Relaxed structures: Al2PAs

In Al2PAs, one As atom in 9 was replaced by Si, S or Ge. All runs used one cell of 36 atoms, in which the atoms and the lattice relaxed.

Al2PAs (P-6m2), relaxed in r2SCAN:
{"group": "P-6m2", "cell": {"a": 3.667, "c": 5.843}, "sites": [["Al", "2g", 0, 0, 0.2568], ["As", "1e", "2/3", "1/3", 0], ["P", "1d", "1/3", "2/3", 0.5]]}

Al2PAs (P-6m2), relaxed in HSE06:
{"group": "P-6m2", "cell": {"a": 3.658, "c": 5.841}, "sites": [["Al", "2g", 0, 0, 0.2432], ["As", "1f", "2/3", "1/3", 0.5], ["P", "1c", "1/3", "2/3", 0]]}

Si substituting for As in Al2PAs (P-6m2), 1 in 9, relaxed in r2SCAN:
{"group": "R3m", "cell": {"a": 10.959, "c": 17.655}, "sites": [["Al", "9b", 0.1101, 0.2201, 0.8033], ["Al", "9b", 0.1106, 0.2212, 0.3082], ["Al", "9b", 0.1107, 0.2215, 0.9745], ["Al", "9b", 0.1108, 0.2216, 0.6418], ["Al", "9b", 0.1109, 0.2218, 0.1358], ["Al", "9b", 0.111, 0.222, 0.4698], ["As", "3a", 0, 0, 0.2221], ["As", "3a", 0, 0, 0.5553], ["As", "18c", 0.0002, 0.3345, 0.2222], ["P", "9b", 0.2217, 0.4435, 0.7232], ["P", "9b", 0.2219, 0.4437, 0.3881], ["P", "9b", 0.222, 0.444, 0.0553], ["Si", "3a", 0, 0, 0.8894]]}

Si substituting for As in Al2PAs (P-6m2), 1 in 9, relaxed in PBEsol:
{"group": "R3m", "cell": {"a": 10.884, "c": 17.785}, "sites": [["Al", "9b", 0.1099, 0.2198, 0.8025], ["Al", "9b", 0.1106, 0.2211, 0.9754], ["Al", "9b", 0.1107, 0.2214, 0.3085], ["Al", "9b", 0.1109, 0.2218, 0.6418], ["Al", "9b", 0.111, 0.222, 0.1358], ["Al", "9b", 0.1111, 0.2222, 0.4693], ["As", "3a", 0, 0, 0.2223], ["As", "3a", 0, 0, 0.5553], ["As", "18c", 0.0015, 0.3339, 0.5555], ["P", "9b", 0.2217, 0.4434, 0.7234], ["P", "9b", 0.2218, 0.4436, 0.3878], ["P", "9b", 0.222, 0.444, 0.0555], ["Si", "3a", 0, 0, 0.8892]]}

Si substituting for As in Al2PAs (P-6m2), 1 in 9, relaxed in HSE06:
{"group": "R3m", "cell": {"a": 10.908, "c": 17.736}, "sites": [["Al", "9b", 0.1103, 0.2206, 0.802], ["Al", "9b", 0.1106, 0.2212, 0.3085], ["Al", "9b", 0.1107, 0.2214, 0.6412], ["Al", "9b", 0.1108, 0.2215, 0.1362], ["Al", "9b", 0.1109, 0.5555, 0.1364], ["Al", "9b", 0.111, 0.222, 0.9757], ["As", "3a", 0, 0, 0.2227], ["As", "3a", 0, 0, 0.5549], ["As", "18c", 0.0021, 0.3343, 0.5556], ["P", "9b", 0.2218, 0.4436, 0.3875], ["P", "9b", 0.2219, 0.4437, 0.7235], ["P", "9b", 0.222, 0.444, 0.0557], ["Si", "3a", 0, 0, 0.8891]]}

S substituting for As in Al2PAs (P-6m2), 1 in 9, relaxed in r2SCAN:
{"group": "R3m", "cell": {"a": 10.965, "c": 17.545}, "sites": [["Al", "9b", 0.1094, 0.5547, 0.6426], ["Al", "9b", 0.1104, 0.2209, 0.3083], ["Al", "9b", 0.1105, 0.2209, 0.1377], ["Al", "9b", 0.1105, 0.2209, 0.64], ["Al", "9b", 0.1109, 0.2218, 0.8019], ["Al", "9b", 0.111, 0.2219, 0.4702], ["As", "3a", 0, 0, 0.2229], ["As", "3a", 0, 0, 0.5551], ["As", "18c", 0.0002, 0.3319, 0.8888], ["P", "9b", 0.2202, 0.1101, 0.0539], ["P", "9b", 0.2205, 0.1103, 0.7231], ["P", "9b", 0.2221, 0.4441, 0.0562], ["S", "3a", 0, 0, 0.8876]]}

S substituting for As in Al2PAs (P-6m2), 1 in 9, relaxed in PBEsol:
{"group": "R3m", "cell": {"a": 10.92, "c": 17.587}, "sites": [["Al", "9b", 0.1104, 0.2208, 0.6406], ["Al", "9b", 0.1104, 0.2208, 0.3083], ["Al", "9b", 0.1106, 0.2211, 0.1372], ["Al", "9b", 0.1106, 0.2212, 0.8024], ["Al", "9b", 0.1106, 0.5553, 0.6421], ["Al", "9b", 0.1108, 0.2215, 0.4698], ["As", "3a", 0, 0, 0.2228], ["As", "3a", 0, 0, 0.5551], ["As", "18c", 0.0014, 0.3344, 0.5555], ["P", "9b", 0.2204, 0.1102, 0.054], ["P", "9b", 0.2206, 0.1103, 0.7234], ["P", "9b", 0.222, 0.4439, 0.0559], ["S", "3a", 0, 0, 0.8882]]}

S substituting for As in Al2PAs (P-6m2), 1 in 9, relaxed in HSE06:
{"group": "R3m", "cell": {"a": 10.931, "c": 17.565}, "sites": [["Al", "9b", 0.1097, 0.5549, 0.6424], ["Al", "9b", 0.1103, 0.2207, 0.3082], ["Al", "9b", 0.1104, 0.2207, 0.6403], ["Al", "9b", 0.1105, 0.2209, 0.1375], ["Al", "9b", 0.1107, 0.2214, 0.8022], ["Al", "9b", 0.1108, 0.2217, 0.47], ["As", "3a", 0, 0, 0.2228], ["As", "3a", 0, 0, 0.5551], ["As", "18c", 0.0014, 0.3346, 0.5555], ["P", "9b", 0.2202, 0.1101, 0.0538], ["P", "9b", 0.2204, 0.1102, 0.7234], ["P", "9b", 0.222, 0.444, 0.056], ["S", "3a", 0, 0, 0.8878]]}

Ge substituting for As in Al2PAs (P-6m2), 1 in 9, relaxed in r2SCAN:
{"group": "R3m", "cell": {"a": 10.96, "c": 17.707}, "sites": [["Al", "9b", 0.1086, 0.5543, 0.6425], ["Al", "9b", 0.1102, 0.5551, 0.4683], ["Al", "9b", 0.1106, 0.5553, 0.1366], ["Al", "9b", 0.1106, 0.2212, 0.6409], ["Al", "9b", 0.1107, 0.2214, 0.1366], ["Al", "9b", 0.1108, 0.2215, 0.3084], ["As", "3a", 0, 0, 0.2227], ["As", "3a", 0, 0, 0.555], ["As", "18c", 0.0015, 0.334, 0.5556], ["Ge", "3a", 0, 0, 0.889], ["P", "9b", 0.2218, 0.4436, 0.3877], ["P", "9b", 0.2221, 0.4442, 0.723], ["P", "9b", 0.2222, 0.4444, 0.056]]}

Ge substituting for As in Al2PAs (P-6m2), 1 in 9, relaxed in PBEsol:
{"group": "R3m", "cell": {"a": 10.886, "c": 17.835}, "sites": [["Al", "9b", 0.1084, 0.5542, 0.6435], ["Al", "9b", 0.1102, 0.5551, 0.4673], ["Al", "9b", 0.1102, 0.5551, 0.1363], ["Al", "9b", 0.1107, 0.2214, 0.6409], ["Al", "9b", 0.1107, 0.2214, 0.1366], ["Al", "9b", 0.1107, 0.2215, 0.3087], ["As", "3a", 0, 0, 0.2229], ["As", "3a", 0, 0, 0.5549], ["As", "18c", 0.0022, 0.3351, 0.5556], ["Ge", "3a", 0, 0, 0.8889], ["P", "9b", 0.2217, 0.4434, 0.3874], ["P", "9b", 0.2221, 0.111, 0.3897], ["P", "9b", 0.2222, 0.1111, 0.0563]]}

Ge substituting for As in Al2PAs (P-6m2), 1 in 9, relaxed in HSE06:
{"group": "R3m", "cell": {"a": 10.884, "c": 17.886}, "sites": [["Al", "9b", 0.1072, 0.5536, 0.6449], ["Al", "9b", 0.1091, 0.5545, 0.4655], ["Al", "9b", 0.1094, 0.5547, 0.1365], ["Al", "9b", 0.1104, 0.2207, 0.1375], ["Al", "9b", 0.1105, 0.2209, 0.6397], ["Al", "9b", 0.1107, 0.2214, 0.309], ["As", "3a", 0, 0, 0.2242], ["As", "3a", 0, 0, 0.554], ["As", "18c", 0.0041, 0.3372, 0.5556], ["Ge", "3a", 0, 0, 0.8881], ["P", "9b", 0.2214, 0.1107, 0.0568], ["P", "9b", 0.2216, 0.4433, 0.3862], ["P", "9b", 0.2221, 0.4443, 0.0571]]}
